Relaxed structures: CuSiO3

In CuSiO3, one Cu atom in 8 was replaced by Li, Fe or Ag. All runs used one cell of 40 atoms, in which the atoms and the lattice relaxed.

CuSiO3 (Pmma), spin-polarized, not the ground state, relaxed in r2SCAN+rVV10:
{"group": "Pmma", "cell": {"a": 8.563, "b": 2.831, "c": 4.621}, "sites": [["Cu", "2a", 0, 0, 0], ["O", "2e", 0.25, 0, 0.6015], ["O", "4j", 0.0935, 0.5, 0.2174], ["Si", "2f", 0.25, 0.5, 0.4127]]}

Li substituting for Cu in CuSiO3 (Pmma), 1 in 8, spin-polarized, not the ground state, relaxed in r2SCAN+rVV10:
{"group": "C2/m", "cell": {"a": 9.228, "b": 11.264, "c": 8.51, "beta": 90.44}, "sites": [["Cu", "2b", 0, 0.5, 0], ["Cu", "2c", 0, 0, 0.5], ["Cu", "2d", 0, 0.5, 0.5], ["Cu", "4g", 0, 0.2457, 0], ["Cu", "4h", 0, 0.2497, 0.5], ["Li", "2a", 0, 0, 0], ["O", "4i", 0.1986, 0.5, 0.2462], ["O", "4i", 0.1997, 0, 0.2436], ["O", "8j", 0.1058, 0.3731, 0.909], ["O", "8j", 0.1077, 0.3752, 0.5959], ["O", "8j", 0.1086, 0.1261, 0.9082], ["O", "8j", 0.1109, 0.125, 0.5922], ["O", "8j", 0.1969, 0.2495, 0.2491], ["Si", "8j", 0.2059, 0.1255, 0.7536], ["Si", "8j", 0.2076, 0.3745, 0.7529]]}

Li substituting for Cu in CuSiO3 (Pmma), 1 in 8, spin-polarized, not the ground state, relaxed in rVV10:
{"group": "C2/m", "cell": {"a": 9.41, "b": 11.433, "c": 8.647, "beta": 90.58}, "sites": [["Cu", "2b", 0, 0.5, 0], ["Cu", "2c", 0, 0, 0.5], ["Cu", "2d", 0, 0.5, 0.5], ["Cu", "4g", 0, 0.245, 0], ["Cu", "4h", 0, 0.2497, 0.5], ["Li", "2a", 0, 0, 0], ["O", "4i", 0.2022, 0.5, 0.2475], ["O", "4i", 0.2035, 0, 0.2439], ["O", "8j", 0.1057, 0.3731, 0.9091], ["O", "8j", 0.1063, 0.1243, 0.906], ["O", "8j", 0.1069, 0.3752, 0.5957], ["O", "8j", 0.1112, 0.1251, 0.5903], ["O", "8j", 0.2012, 0.2495, 0.249], ["Si", "8j", 0.2034, 0.1253, 0.7534], ["Si", "8j", 0.2051, 0.3745, 0.7534]]}

Fe substituting for Cu in CuSiO3 (Pmma), 1 in 8, spin-polarized, not the ground state, relaxed in r2SCAN+rVV10:
{"group": "C2/m", "cell": {"a": 9.228, "b": 11.342, "c": 8.668, "beta": 90.35}, "sites": [["Cu", "2b", 0, 0.5, 0], ["Cu", "2c", 0, 0, 0.5], ["Cu", "2d", 0, 0.5, 0.5], ["Cu", "4g", 0, 0.2511, 0], ["Cu", "4h", 0, 0.2497, 0.5], ["Fe", "2a", 0, 0, 0], ["O", "4i", 0.1997, 0.5, 0.7478], ["O", "4i", 0.2009, 0, 0.7469], ["O", "8j", 0.1047, 0.3751, 0.4033], ["O", "8j", 0.1068, 0.1269, 0.1012], ["O", "8j", 0.1098, 0.3754, 0.0934], ["O", "8j", 0.1107, 0.1246, 0.4099], ["O", "8j", 0.1994, 0.2491, 0.7461], ["Si", "8j", 0.2047, 0.3751, 0.2513], ["Si", "8j", 0.2069, 0.1257, 0.255]]}

Ag substituting for Cu in CuSiO3 (Pmma), 1 in 8, spin-polarized, not the ground state, relaxed in r2SCAN+rVV10 (doubtful):
{"group": "C2/m", "cell": {"a": 9.246, "b": 11.403, "c": 8.65, "beta": 90.6}, "sites": [["Ag", "2a", 0, 0, 0], ["Cu", "2b", 0, 0.5, 0], ["Cu", "2c", 0, 0, 0.5], ["Cu", "2d", 0, 0.5, 0.5], ["Cu", "4g", 0, 0.2569, 0], ["Cu", "4h", 0, 0.2495, 0.5], ["O", "4i", 0.2004, 0, 0.7419], ["O", "4i", 0.2035, 0.5, 0.7487], ["O", "8j", 0.1059, 0.375, 0.4068], ["O", "8j", 0.1082, 0.1246, 0.4081], ["O", "8j", 0.1096, 0.3777, 0.0972], ["O", "8j", 0.1142, 0.1379, 0.0976], ["O", "8j", 0.1978, 0.248, 0.7397], ["Si", "8j", 0.2059, 0.3755, 0.2548], ["Si", "8j", 0.2075, 0.1274, 0.2556]]}

Ag substituting for Cu in CuSiO3 (Pmma), 1 in 8, spin-polarized, not the ground state, relaxed in rVV10:
{"group": "C2/m", "cell": {"a": 9.406, "b": 11.584, "c": 8.807, "beta": 90.22}, "sites": [["Ag", "2a", 0, 0, 0], ["Cu", "2b", 0, 0.5, 0], ["Cu", "2c", 0, 0, 0.5], ["Cu", "2d", 0, 0.5, 0.5], ["Cu", "4g", 0, 0.258, 0], ["Cu", "4h", 0, 0.2496, 0.5], ["O", "4i", 0.2038, 0, 0.7437], ["O", "4i", 0.2079, 0.5, 0.7509], ["O", "8j", 0.1037, 0.375, 0.4041], ["O", "8j", 0.1097, 0.1247, 0.4101], ["O", "8j", 0.1101, 0.1381, 0.1002], ["O", "8j", 0.111, 0.3779, 0.095], ["O", "8j", 0.2015, 0.248, 0.7416], ["Si", "8j", 0.2039, 0.3755, 0.253], ["Si", "8j", 0.2048, 0.1275, 0.2552]]}
